Relaxed structures: Te

In pure Te, a fraction x of the Te atoms was replaced by Se. Every composition used one cell of 6 atoms, and the atoms and the lattice relaxed.

Te (C2), relaxed in PBEsol (GPAW):
{"group": "C2", "cell": {"a": 7.434, "b": 4.295, "c": 5.956, "beta": 90.0}, "sites": [["Te", "2b", 0, 0.715, 0.5], ["Te", "4c", 0.1426, 0.1425, 0.8332]]}

Te5Se (P1), relaxed in PBEsol (GPAW):
6
Lattice="3.6813 0.0113 2.1054 -3.6982 -5.8244 2.1045 3.6859 -5.8314 -2.1424" pbc="T T T"
Te 3.734 -5.758 -0.97
Te 1.065 -3.888 -0.599
Te 0.004 -5.87 1.208
Te 2.686 -7.782 1.416
Se 4.607 -9.689 1.501
Te 2.602 -1.949 1.523

TeSe2 (P1), relaxed in PBEsol (GPAW):
6
Lattice="3.5652 0.0435 2.0164 -3.6303 -5.4537 2.0193 3.5039 -5.3687 -2.0214" pbc="T T T"
Te 3.504 -5.369 -0.88
Te -0.063 -5.411 1.141
Se 4.365 -8.949 1.442
Se 2.575 -7.198 1.445
Se 4.429 -3.538 1.443
Se 2.639 -1.787 1.446
